Relaxed structures: Sr2TiRuO6

In Sr2TiRuO6, every Sr atom was replaced by Ca or Ba. Each began in the structure of Sr2TiRuO6, and the atoms and the lattice relaxed within its symmetry.

Ca2TiRuO6 (I4/m), unstable to distortion according to a learned potential, relaxed in r2SCAN (VASP):
{"group": "I4/m", "cell": {"a": 5.38, "c": 7.827}, "sites": [["Ca", "4d", 0, 0.5, 0.25], ["O", "4e", 0, 0, 0.2479], ["O", "8h", 0.1906, 0.3064, 0], ["Ru", "2b", 0, 0, 0.5], ["Ti", "2a", 0, 0, 0]]}

Ca2TiRuO6 (I4/m), unstable to distortion according to a learned potential, relaxed in PBEsol (Quantum ESPRESSO):
{"group": "I4/m", "cell": {"a": 5.351, "c": 7.775}, "sites": [["Ca", "4d", 0, 0.5, 0.25], ["O", "4e", 0, 0, 0.2484], ["O", "8h", 0.1899, 0.3078, 0], ["Ru", "2b", 0, 0, 0.5], ["Ti", "2a", 0, 0, 0]]}

Ba2TiRuO6 (I4/mmm), held on the lattice of Sr2TiRuO6, relaxed in r2SCAN (VASP):
{"group": "I4/mmm", "cell": {"a": 5.538, "c": 7.86}, "sites": [["Ba", "4d", 0, 0.5, 0.25], ["O", "4e", 0, 0, 0.2483], ["O", "8h", 0.2482, 0.2482, 0], ["Ru", "2b", 0, 0, 0.5], ["Ti", "2a", 0, 0, 0]]}

Ba2TiRuO6 (I4/mmm), held on the lattice of Sr2TiRuO6, relaxed in PBEsol (Quantum ESPRESSO):
{"group": "I4/mmm", "cell": {"a": 5.502, "c": 7.787}, "sites": [["Ba", "4d", 0, 0.5, 0.25], ["O", "4e", 0, 0, 0.2487], ["O", "8h", 0.2487, 0.2487, 0], ["Ru", "2b", 0, 0, 0.5], ["Ti", "2a", 0, 0, 0]]}
